Relaxed structures: Ba4AgZn3

One point defect at a time was put into Ba4AgZn3: Ag vacancy; Ba vacancy (next to 7 Zn). The perfect cell has 32 atoms. Its lattice was held, and the atoms relaxed.

Ba4AgZn3 (Pmm2), relaxed in r2SCAN:
{"group": "Pmm2", "cell": {"a": 4.706, "b": 5.155, "c": 11.702}, "sites": [["Ag", "1a", 0, 0, 0.3045], ["Ba", "1a", 0, 0, 0.0019], ["Ba", "1b", 0, 0.5, 0.5072], ["Ba", "1c", 0.5, 0, 0.7142], ["Ba", "1d", 0.5, 0.5, 0.2101], ["Zn", "1b", 0, 0.5, 0.8146], ["Zn", "1c", 0.5, 0, 0.4122], ["Zn", "1d", 0.5, 0.5, 0.9035]]}

Ba4AgZn3 (Pmm2), relaxed in PBEsol (doubtful: it relaxed to a cell whose proportions differ from the given one's by over 8%):
{"group": "Pmm2", "cell": {"a": 4.706, "b": 4.813, "c": 11.826}, "sites": [["Ag", "1a", 0, 0, 0.3027], ["Ba", "1a", 0, 0, 0.0018], ["Ba", "1b", 0, 0.5, 0.5037], ["Ba", "1c", 0.5, 0, 0.7146], ["Ba", "1d", 0.5, 0.5, 0.2128], ["Zn", "1b", 0, 0.5, 0.8078], ["Zn", "1c", 0.5, 0, 0.4147], ["Zn", "1d", 0.5, 0.5, 0.91]]}

A neutral Ag vacancy in Ba4AgZn3 (Pmm2), 32-atom cell, relaxed in r2SCAN:
{"group": "Fmm2", "cell": {"a": 10.31, "b": 18.822, "c": 23.405}, "sites": [["Ag", "4a", 0, 0, 0.1529], ["Ag", "8c", 0, 0.2489, 0.1515], ["Ba", "4a", 0, 0, 0.0029], ["Ba", "4a", 0, 0, 0.4999], ["Ba", "8b", 0.25, 0.25, 0.2536], ["Ba", "8c", 0, 0.1233, 0.3559], ["Ba", "8c", 0, 0.1253, 0.859], ["Ba", "8c", 0, 0.2492, 0.5008], ["Ba", "8d", 0.2392, 0, 0.7511], ["Ba", "16e", 0.2479, 0.1265, 0.1051], ["Zn", "8b", 0.25, 0.25, 0.4077], ["Zn", "8c", 0, 0.1238, 0.2056], ["Zn", "8c", 0, 0.1287, 0.7073], ["Zn", "8d", 0.2489, 0, 0.9072], ["Zn", "16e", 0.2483, 0.1249, 0.4524]]}

A neutral Ag vacancy in Ba4AgZn3 (Pmm2), 32-atom cell, relaxed in PBEsol (doubtful: it relaxed to a cell whose proportions differ from the given one's by over 8%):
{"group": "Fmm2", "cell": {"a": 9.625, "b": 18.822, "c": 23.653}, "sites": [["Ag", "4a", 0, 0, 0.8483], ["Ag", "8c", 0, 0.2487, 0.8493], ["Ba", "4a", 0, 0, 0.5036], ["Ba", "4a", 0, 0, 0.9973], ["Ba", "8b", 0.25, 0.25, 0.2485], ["Ba", "8c", 0, 0.1241, 0.6449], ["Ba", "8c", 0, 0.1255, 0.1405], ["Ba", "8c", 0, 0.2499, 0.4985], ["Ba", "8d", 0.2411, 0, 0.2492], ["Ba", "16e", 0.2489, 0.1252, 0.3932], ["Zn", "8b", 0.25, 0.25, 0.0957], ["Zn", "8c", 0, 0.1236, 0.7934], ["Zn", "8c", 0, 0.1288, 0.2904], ["Zn", "8d", 0.2483, 0, 0.097], ["Zn", "16e", 0.2483, 0.1249, 0.5447]]}

A neutral Ba vacancy (next to 7 Zn) in Ba4AgZn3 (Pmm2), 32-atom cell, relaxed in r2SCAN:
{"group": "Fmm2", "cell": {"a": 10.31, "b": 18.822, "c": 23.405}, "sites": [["Ag", "8c", 0, 0.1242, 0.2788], ["Ag", "8c", 0, 0.1284, 0.7775], ["Ba", "4a", 0, 0, 0.4819], ["Ba", "8b", 0.25, 0.25, 0.2323], ["Ba", "8c", 0, 0.1201, 0.1149], ["Ba", "8c", 0, 0.1262, 0.6295], ["Ba", "8c", 0, 0.2462, 0.4815], ["Ba", "8d", 0.2396, 0, 0.229], ["Ba", "16e", 0.2379, 0.1188, 0.8825], ["Zn", "4a", 0, 0, 0.3344], ["Zn", "4a", 0, 0, 0.8199], ["Zn", "8b", 0.25, 0.25, 0.0779], ["Zn", "8c", 0, 0.2475, 0.3336], ["Zn", "8d", 0.2472, 0, 0.5733], ["Zn", "16e", 0.236, 0.1265, 0.5328]]}

A neutral Ba vacancy (next to 7 Zn) in Ba4AgZn3 (Pmm2), 32-atom cell, relaxed in PBEsol (doubtful: it relaxed to a cell whose proportions differ from the given one's by over 8%):
{"group": "Fmm2", "cell": {"a": 9.625, "b": 18.822, "c": 23.653}, "sites": [["Ag", "8c", 0, 0.1249, 0.7211], ["Ag", "8c", 0, 0.1275, 0.2238], ["Ba", "4a", 0, 0, 0.5176], ["Ba", "8b", 0.25, 0.25, 0.2668], ["Ba", "8c", 0, 0.1224, 0.881], ["Ba", "8c", 0, 0.1246, 0.372], ["Ba", "8c", 0, 0.2475, 0.5177], ["Ba", "8d", 0.2412, 0, 0.77], ["Ba", "16e", 0.2412, 0.1197, 0.12], ["Zn", "4a", 0, 0, 0.1772], ["Zn", "4a", 0, 0, 0.6652], ["Zn", "8b", 0.25, 0.25, 0.4189], ["Zn", "8c", 0, 0.2484, 0.6649], ["Zn", "8d", 0.248, 0, 0.925], ["Zn", "16e", 0.2403, 0.1254, 0.4709]]}
